Relaxed structures: Si7C4Ge3

The amount of N in Si7C4Ge3 was varied, by putting it in place of one C atom (site 2 of 2) in cells of 56, 28 and 14 atoms. In each cell the atoms and the lattice relaxed.

Si7C4Ge3 (R3), relaxed in WC (ABINIT):
{"group": "R3", "cell": {"a": 9.036, "c": 8.423}, "sites": [["C", "3a", 0, 0, 0.251], ["C", "9b", 0.0446, 0.8128, 0.9644], ["Ge", "9b", 0.1462, 0.4257, 0.2869], ["Si", "3a", 0, 0, 0.4757], ["Si", "9b", 0.0135, 0.7956, 0.1943], ["Si", "9b", 0.1666, 0.4591, 0.5621]]}

Si7C4Ge3 (R3), relaxed in r2SCAN+SOC (our DFT code):
{"group": "R3", "cell": {"a": 9.053, "c": 8.429}, "sites": [["C", "3a", 0, 0, 0.2531], ["C", "9b", 0.0446, 0.8136, 0.9641], ["Ge", "9b", 0.1457, 0.426, 0.2867], ["Si", "3a", 0, 0, 0.4779], ["Si", "9b", 0.0155, 0.797, 0.1943], ["Si", "9b", 0.1664, 0.4585, 0.5613]]}

Si7C4Ge3 (R3), relaxed in HSE06 (our DFT code):
{"group": "R3", "cell": {"a": 9.036, "c": 8.418}, "sites": [["C", "3a", 0, 0, 0.2517], ["C", "9b", 0.0445, 0.8132, 0.9644], ["Ge", "9b", 0.1459, 0.4261, 0.2868], ["Si", "3a", 0, 0, 0.4761], ["Si", "9b", 0.0144, 0.7963, 0.1943], ["Si", "9b", 0.1668, 0.4593, 0.5619]]}

N substituting for C (site 2 of 2) in Si7C4Ge3 (R3), 6.25% N, relaxed in r2SCAN (our DFT code):
{"group": "R3", "cell": {"a": 9.046, "c": 33.644}, "sites": [["C", "3a", 0, 0, 0.3135], ["C", "3a", 0, 0, 0.5632], ["C", "3a", 0, 0, 0.8131], ["C", "9b", 0.0435, 0.8141, 0.9915], ["C", "9b", 0.0445, 0.8135, 0.241], ["C", "9b", 0.0451, 0.8135, 0.491], ["C", "9b", 0.0454, 0.8133, 0.7409], ["Ge", "9b", 0.1451, 0.4258, 0.0721], ["Ge", "9b", 0.1454, 0.4261, 0.5715], ["Ge", "9b", 0.1456, 0.426, 0.3215], ["Ge", "9b", 0.1462, 0.4259, 0.8213], ["N", "3a", 0, 0, 0.0633], ["Si", "3a", 0, 0, 0.1186], ["Si", "3a", 0, 0, 0.3695], ["Si", "3a", 0, 0, 0.6193], ["Si", "3a", 0, 0, 0.8694], ["Si", "9b", 0.0141, 0.7964, 0.7986], ["Si", "9b", 0.0151, 0.7967, 0.5487], ["Si", "9b", 0.0154, 0.7971, 0.2987], ["Si", "9b", 0.0156, 0.7924, 0.0485], ["Si", "9b", 0.1659, 0.459, 0.6404], ["Si", "9b", 0.1666, 0.4585, 0.1407], ["Si", "9b", 0.1667, 0.4583, 0.3901], ["Si", "9b", 0.1668, 0.4591, 0.8902]]}

N substituting for C (site 2 of 2) in Si7C4Ge3 (R3), 6.25% N, relaxed in PBEsol (our DFT code):
{"group": "R3", "cell": {"a": 9.02, "c": 33.593}, "sites": [["C", "3a", 0, 0, 0.1875], ["C", "3a", 0, 0, 0.4374], ["C", "3a", 0, 0, 0.6871], ["C", "9b", 0.1459, 0.7124, 0.9256], ["C", "9b", 0.1459, 0.7111, 0.4256], ["C", "9b", 0.1459, 0.7118, 0.1755], ["C", "9b", 0.1468, 0.7102, 0.6751], ["Ge", "9b", 0.0532, 0.2412, 0.5944], ["Ge", "9b", 0.0536, 0.241, 0.0951], ["Ge", "9b", 0.054, 0.2411, 0.3451], ["Ge", "9b", 0.0545, 0.2412, 0.8453], ["N", "3a", 0, 0, 0.9375], ["Si", "3a", 0, 0, 0.1313], ["Si", "3a", 0, 0, 0.3813], ["Si", "3a", 0, 0, 0.6311], ["Si", "3a", 0, 0, 0.8821], ["Si", "9b", 0.0399, 0.2071, 0.0262], ["Si", "9b", 0.0405, 0.2067, 0.7762], ["Si", "9b", 0.041, 0.2074, 0.5257], ["Si", "9b", 0.0414, 0.2074, 0.2764], ["Si", "9b", 0.1252, 0.6804, 0.6182], ["Si", "9b", 0.1282, 0.6785, 0.8681], ["Si", "9b", 0.1284, 0.6794, 0.118], ["Si", "9b", 0.1286, 0.6794, 0.368]]}

N substituting for C (site 2 of 2) in Si7C4Ge3 (R3), 6.25% N, relaxed in r2SCAN+SOC (our DFT code):
{"group": "R3", "cell": {"a": 9.046, "c": 33.642}, "sites": [["C", "3a", 0, 0, 0.1869], ["C", "3a", 0, 0, 0.4368], ["C", "3a", 0, 0, 0.6865], ["C", "9b", 0.1467, 0.7121, 0.9257], ["C", "9b", 0.1468, 0.7117, 0.1756], ["C", "9b", 0.1468, 0.7111, 0.4257], ["C", "9b", 0.1475, 0.7101, 0.6752], ["Ge", "9b", 0.0526, 0.2409, 0.5946], ["Ge", "9b", 0.0527, 0.2406, 0.0951], ["Ge", "9b", 0.053, 0.2407, 0.3452], ["Ge", "9b", 0.0537, 0.241, 0.8454], ["N", "3a", 0, 0, 0.9367], ["Si", "3a", 0, 0, 0.1306], ["Si", "3a", 0, 0, 0.3807], ["Si", "3a", 0, 0, 0.6305], ["Si", "3a", 0, 0, 0.8813], ["Si", "9b", 0.0402, 0.2077, 0.0263], ["Si", "9b", 0.041, 0.2076, 0.7764], ["Si", "9b", 0.0414, 0.2081, 0.526], ["Si", "9b", 0.0417, 0.2083, 0.2766], ["Si", "9b", 0.1258, 0.6823, 0.6182], ["Si", "9b", 0.1298, 0.6807, 0.868], ["Si", "9b", 0.13, 0.6817, 0.118], ["Si", "9b", 0.1304, 0.682, 0.368]]}

N substituting for C (site 2 of 2) in Si7C4Ge3 (R3), 12.5% N, relaxed in r2SCAN (our DFT code):
{"group": "R3", "cell": {"a": 9.039, "c": 16.796}, "sites": [["C", "3a", 0, 0, 0.6266], ["C", "9b", 0.1463, 0.4346, 0.1485], ["C", "9b", 0.1473, 0.4366, 0.6499], ["Ge", "9b", 0.0518, 0.8111, 0.8105], ["Ge", "9b", 0.0533, 0.8127, 0.3088], ["N", "3a", 0, 0, 0.1265], ["Si", "3a", 0, 0, 0.2368], ["Si", "3a", 0, 0, 0.7387], ["Si", "9b", 0.0405, 0.8331, 0.9481], ["Si", "9b", 0.0412, 0.834, 0.4465], ["Si", "9b", 0.1255, 0.4432, 0.764], ["Si", "9b", 0.1298, 0.4489, 0.2641]]}

N substituting for C (site 2 of 2) in Si7C4Ge3 (R3), 12.5% N, relaxed in PBEsol (our DFT code):
{"group": "R3", "cell": {"a": 9.014, "c": 16.764}, "sites": [["C", "3a", 0, 0, 0.6254], ["C", "9b", 0.1455, 0.4337, 0.1489], ["C", "9b", 0.1466, 0.4358, 0.65], ["Ge", "9b", 0.0525, 0.8114, 0.8106], ["Ge", "9b", 0.0543, 0.8133, 0.3089], ["N", "3a", 0, 0, 0.1249], ["Si", "3a", 0, 0, 0.2354], ["Si", "3a", 0, 0, 0.7376], ["Si", "9b", 0.0402, 0.8334, 0.9485], ["Si", "9b", 0.0407, 0.8345, 0.4471], ["Si", "9b", 0.1247, 0.4445, 0.764], ["Si", "9b", 0.128, 0.4497, 0.2642]]}

N substituting for C (site 2 of 2) in Si7C4Ge3 (R3), 12.5% N, relaxed in r2SCAN+SOC (our DFT code):
{"group": "R3", "cell": {"a": 9.04, "c": 16.789}, "sites": [["C", "3a", 0, 0, 0.6267], ["C", "9b", 0.1463, 0.4347, 0.1485], ["C", "9b", 0.1473, 0.4367, 0.6499], ["Ge", "9b", 0.052, 0.8111, 0.8105], ["Ge", "9b", 0.0534, 0.8126, 0.3088], ["N", "3a", 0, 0, 0.1266], ["Si", "3a", 0, 0, 0.2369], ["Si", "3a", 0, 0, 0.7389], ["Si", "9b", 0.0404, 0.8331, 0.948], ["Si", "9b", 0.0412, 0.8339, 0.4465], ["Si", "9b", 0.1254, 0.4433, 0.764], ["Si", "9b", 0.1298, 0.449, 0.2641]]}

N substituting for C (site 2 of 2) in Si7C4Ge3 (R3), 12.5% N, relaxed in HSE06 (our DFT code):
{"group": "R3", "cell": {"a": 9.024, "c": 16.756}, "sites": [["C", "3a", 0, 0, 0.626], ["C", "9b", 0.1462, 0.4343, 0.1488], ["C", "9b", 0.1471, 0.4365, 0.65], ["Ge", "9b", 0.0517, 0.8112, 0.8104], ["Ge", "9b", 0.0534, 0.8128, 0.3087], ["N", "3a", 0, 0, 0.1258], ["Si", "3a", 0, 0, 0.2358], ["Si", "3a", 0, 0, 0.7379], ["Si", "9b", 0.0401, 0.8336, 0.9483], ["Si", "9b", 0.041, 0.8347, 0.4469], ["Si", "9b", 0.1252, 0.4439, 0.7641], ["Si", "9b", 0.129, 0.4492, 0.2643]]}

N substituting for C (site 2 of 2) in Si7C4Ge3 (R3), 25% N, relaxed in r2SCAN (our DFT code):
{"group": "R3", "cell": {"a": 9.035, "c": 8.354}, "sites": [["C", "9b", 0.044, 0.8137, 0.9655], ["Ge", "9b", 0.1454, 0.4252, 0.285], ["N", "3a", 0, 0, 0.2541], ["Si", "3a", 0, 0, 0.4744], ["Si", "9b", 0.0126, 0.791, 0.1951], ["Si", "9b", 0.1664, 0.4595, 0.5616]]}

N substituting for C (site 2 of 2) in Si7C4Ge3 (R3), 25% N, relaxed in PBEsol (our DFT code):
{"group": "R3", "cell": {"a": 9.008, "c": 8.343}, "sites": [["C", "9b", 0.0444, 0.8132, 0.9661], ["Ge", "9b", 0.1458, 0.425, 0.2853], ["N", "3a", 0, 0, 0.2509], ["Si", "3a", 0, 0, 0.4716], ["Si", "9b", 0.0107, 0.7902, 0.1952], ["Si", "9b", 0.167, 0.4602, 0.5625]]}

N substituting for C (site 2 of 2) in Si7C4Ge3 (R3), 25% N, relaxed in WC (ABINIT):
{"group": "R3", "cell": {"a": 9.022, "c": 8.347}, "sites": [["C", "9b", 0.0442, 0.8133, 0.9659], ["Ge", "9b", 0.1456, 0.4249, 0.2851], ["N", "3a", 0, 0, 0.2517], ["Si", "3a", 0, 0, 0.4723], ["Si", "9b", 0.0108, 0.7903, 0.1954], ["Si", "9b", 0.1668, 0.4601, 0.5622]]}

N substituting for C (site 2 of 2) in Si7C4Ge3 (R3), 25% N, relaxed in r2SCAN+SOC (our DFT code):
{"group": "R3", "cell": {"a": 9.039, "c": 8.348}, "sites": [["C", "9b", 0.0439, 0.8135, 0.9655], ["Ge", "9b", 0.1453, 0.4254, 0.2848], ["N", "3a", 0, 0, 0.254], ["Si", "3a", 0, 0, 0.4743], ["Si", "9b", 0.0127, 0.7909, 0.1952], ["Si", "9b", 0.1665, 0.4597, 0.5616]]}

N substituting for C (site 2 of 2) in Si7C4Ge3 (R3), 25% N, relaxed in HSE06 (our DFT code):
{"group": "R3", "cell": {"a": 9.023, "c": 8.324}, "sites": [["C", "9b", 0.0439, 0.8134, 0.9658], ["Ge", "9b", 0.1457, 0.4253, 0.2847], ["N", "3a", 0, 0, 0.2523], ["Si", "3a", 0, 0, 0.4726], ["Si", "9b", 0.0112, 0.7906, 0.1955], ["Si", "9b", 0.1669, 0.4603, 0.5623]]}
